Relaxed structures: W4SeTe7

In W4SeTe7, one Te atom in 14 (site 6 of 7) was replaced by As, Sb or I. All runs used one cell of 24 atoms, in which the atoms and the lattice relaxed.

As substituting for Te (site 6 of 7) in W4SeTe7 (Cm), 1 in 14, spin-polarized, relaxed in r2SCAN+rVV10:
24
Lattice="-1.2318 -3.4987 5.9349 1.2314 -3.4981 -5.9346 14.2868 1.7501 -0.1239" pbc="T T T"
W 11.645 -1.748 -4.646
Te 2.449 -3.497 -3.611
Se 9.604 -1.749 -3.157
Te 6.021 -3.498 -2.884
As 12.921 -1.749 -2.463
W 11.079 -3.426 -1.931
W 11.08 -0.072 -1.932
W 3.834 -3.497 -1.274
Te 1.846 -5.24 -0.652
Te 1.845 -1.756 -0.653
Te 8.919 -3.501 -0.216
Te 8.921 0.003 -0.216
Te 5.395 -5.248 0.093
Te 5.396 -1.747 0.095
Te 12.369 -3.505 0.496
Te 12.369 0.007 0.496
W 10.425 -1.75 1.214
W 3.204 -5.253 1.699
W 3.203 -1.743 1.698
Te 1.231 -3.498 2.319
Se 8.471 -1.749 2.807
Te 4.78 -3.497 3.05
Te 11.836 -1.749 3.52
W 2.593 -3.499 4.666

As substituting for Te (site 6 of 7) in W4SeTe7 (Cm), 1 in 14, spin-polarized, relaxed in rVV10:
24
Lattice="-1.2515 -3.554 6.0242 1.2517 -3.5541 -6.0242 14.3763 1.7768 -0.1552" pbc="T T T"
W 11.714 -1.778 -4.715
Te 2.456 -3.554 -3.676
Se 9.628 -1.777 -3.228
Te 6.099 -3.555 -2.934
As 13.042 -1.777 -2.515
W 11.148 -3.489 -2.01
W 11.148 -0.065 -2.01
W 3.871 -3.553 -1.302
Te 1.848 -5.324 -0.671
Te 1.847 -1.785 -0.671
Te 8.96 -3.558 -0.245
Te 8.959 0.004 -0.245
Te 5.459 -5.332 0.089
Te 5.462 -1.776 0.091
Te 12.443 -3.559 0.48
Te 12.444 0.004 0.48
W 10.467 -1.776 1.24
W 3.23 -5.339 1.719
W 3.229 -1.77 1.718
Te 1.221 -3.555 2.344
Se 8.463 -1.777 2.824
Te 4.836 -3.553 3.089
Te 11.932 -1.777 3.558
W 2.611 -3.555 4.729

Sb substituting for Te (site 6 of 7) in W4SeTe7 (Cm), 1 in 14, relaxed in r2SCAN+rVV10:
24
Lattice="-1.2306 -3.5075 5.942 1.2305 -3.5077 -5.9421 14.4133 1.7544 -0.0959" pbc="T T T"
W 11.673 -1.753 -4.656
Te 2.52 -3.507 -3.611
Se 9.68 -1.754 -3.132
Te 6.081 -3.508 -2.875
Sb 13.225 -1.754 -2.402
W 11.115 -3.487 -1.938
W 11.115 -0.021 -1.938
W 3.893 -3.508 -1.264
Te 1.915 -5.263 -0.635
Te 1.915 -1.752 -0.635
Te 8.966 -3.506 -0.207
Te 8.965 -0.001 -0.207
Te 5.458 -5.26 0.102
Te 5.457 -1.755 0.102
Te 12.394 -3.507 0.509
Te 12.394 0 0.509
W 10.45 -1.753 1.267
W 3.275 -5.261 1.717
W 3.274 -1.753 1.717
Te 1.292 -3.507 2.333
Se 8.472 -1.753 2.812
Te 4.852 -3.507 3.065
Te 11.909 -1.754 3.536
W 2.667 -3.507 4.679

Sb substituting for Te (site 6 of 7) in W4SeTe7 (Cm), 1 in 14, relaxed in rVV10:
24
Lattice="-1.2529 -3.5648 6.0358 1.2509 -3.5649 -6.0362 14.4781 1.787 -0.1358" pbc="T T T"
W 11.734 -1.779 -4.754
Te 2.516 -3.563 -3.679
Se 9.7 -1.779 -3.212
Te 6.143 -3.564 -2.93
Sb 13.318 -1.78 -2.466
W 11.167 -3.54 -2.003
W 11.168 -0.019 -2.002
W 3.915 -3.564 -1.295
Te 1.902 -5.348 -0.656
Te 1.904 -1.779 -0.656
Te 8.983 -3.56 -0.24
Te 8.984 0.003 -0.239
Te 5.506 -5.345 0.095
Te 5.506 -1.783 0.096
Te 12.466 -3.561 0.487
Te 12.466 0.002 0.488
W 10.489 -1.779 1.262
W 3.285 -5.346 1.736
W 3.284 -1.781 1.736
Te 1.266 -3.563 2.358
Se 8.474 -1.779 2.826
Te 4.893 -3.564 3.104
Te 11.976 -1.78 3.565
W 2.669 -3.563 4.742

I substituting for Te (site 6 of 7) in W4SeTe7 (Cm), 1 in 14, relaxed in r2SCAN+rVV10:
24
Lattice="-1.2303 -3.5038 5.9391 1.2291 -3.5038 -5.9393 14.5676 1.7539 -0.0613" pbc="T T T"
W 11.742 -1.751 -4.404
Te 2.58 -3.501 -3.608
Se 9.554 -1.751 -3.159
Te 6.128 -3.507 -2.868
I 13.529 -1.751 -2.332
W 11.248 -3.291 -2.024
W 11.249 -0.211 -2.024
W 3.94 -3.5 -1.257
Te 1.969 -5.26 -0.625
Te 1.966 -1.745 -0.626
Te 9.125 -3.538 -0.19
Te 9.126 0.037 -0.189
Te 5.506 -5.254 0.103
Te 5.513 -1.752 0.109
Te 12.447 -3.527 0.503
Te 12.448 0.025 0.503
W 10.538 -1.751 1.296
W 3.326 -5.247 1.725
W 3.322 -1.759 1.722
Te 1.331 -3.504 2.337
Se 8.63 -1.751 2.931
Te 4.907 -3.499 3.075
Te 11.958 -1.751 3.586
W 2.715 -3.506 4.677

I substituting for Te (site 6 of 7) in W4SeTe7 (Cm), 1 in 14, relaxed in rVV10:
24
Lattice="-1.2432 -3.5601 6.0338 1.249 -3.5599 -6.0325 14.6103 1.7675 -0.0935" pbc="T T T"
W 11.787 -1.791 -4.496
Te 2.574 -3.563 -3.674
Se 9.558 -1.79 -3.232
Te 6.184 -3.566 -2.921
I 13.611 -1.788 -2.389
W 11.287 -3.353 -2.08
W 11.284 -0.225 -2.079
W 3.958 -3.559 -1.285
Te 1.959 -5.351 -0.64
Te 1.951 -1.777 -0.642
Te 9.132 -3.606 -0.214
Te 9.127 0.023 -0.214
Te 5.552 -5.341 0.098
Te 5.559 -1.783 0.105
Te 12.512 -3.592 0.489
Te 12.512 0.014 0.49
W 10.568 -1.789 1.291
W 3.338 -5.333 1.749
W 3.331 -1.793 1.744
Te 1.303 -3.565 2.366
Se 8.624 -1.79 2.951
Te 4.949 -3.558 3.116
Te 12.014 -1.788 3.617
W 2.719 -3.567 4.741
